Relaxed structures: KLaTe2

One point defect at a time was put into KLaTe2: La-on-K antisite; Te vacancy; K interstitial. The perfect cell has 28 atoms. Its lattice was held, and the atoms relaxed.

KLaTe2 (R-3m), relaxed in PBE (VASP):
{"group": "R-3m", "cell": {"a": 4.722, "c": 24.667}, "sites": [["K", "3b", 0, 0, 0.5], ["La", "3a", 0, 0, 0], ["Te", "6c", 0, 0, 0.2615]]}

A neutral La-on-K antisite in KLaTe2 (R-3m), 28-atom cell, spin-polarized, relaxed in PBE (VASP):
{"group": "R-3", "cell": {"a": 12.493, "c": 24.667}, "sites": [["K", "18f", 0.0471, 0.2339, 0.1669], ["La", "3a", 0, 0, 0], ["La", "3b", 0, 0, 0.5], ["La", "18f", 0.0422, 0.2381, 0.6664], ["Te", "6c", 0, 0, 0.263], ["Te", "18f", 0.0413, 0.2253, 0.4119], ["Te", "18f", 0.0513, 0.241, 0.9286]]}

A neutral Te vacancy in KLaTe2 (R-3m), 28-atom cell, spin-polarized, relaxed in PBE (VASP):
{"group": "R3", "cell": {"a": 12.493, "c": 24.667}, "sites": [["K", "3a", 0, 0, 0.4998], ["K", "9b", 0.0487, 0.2373, 0.167], ["K", "9b", 0.1404, 0.7164, 0.5007], ["La", "3a", 0, 0, 0.0021], ["La", "9b", 0.0501, 0.2491, 0.6634], ["La", "9b", 0.1419, 0.7121, 0.0005], ["Te", "3a", 0, 0, 0.2615], ["Te", "9b", 0.0481, 0.2412, 0.4058], ["Te", "9b", 0.0497, 0.2361, 0.9265], ["Te", "9b", 0.1423, 0.7176, 0.7397], ["Te", "9b", 0.145, 0.7139, 0.2625]]}

A neutral K interstitial in KLaTe2 (R-3m), 28-atom cell, spin-polarized, relaxed in PBE (VASP):
{"group": "R3", "cell": {"a": 12.493, "c": 24.667}, "sites": [["K", "3a", 0, 0, 0.5008], ["K", "3a", 0, 0, 0.8594], ["K", "9b", 0.0433, 0.2361, 0.1679], ["K", "9b", 0.1128, 0.7267, 0.4983], ["La", "3a", 0, 0, 0.008], ["La", "9b", 0.0511, 0.2424, 0.6673], ["La", "9b", 0.1423, 0.7101, 0.0002], ["Te", "3a", 0, 0, 0.2607], ["Te", "3a", 0, 0, 0.733], ["Te", "9b", 0.0428, 0.2359, 0.406], ["Te", "9b", 0.0506, 0.2399, 0.9293], ["Te", "9b", 0.1404, 0.7123, 0.741], ["Te", "9b", 0.1488, 0.7193, 0.2627]]}
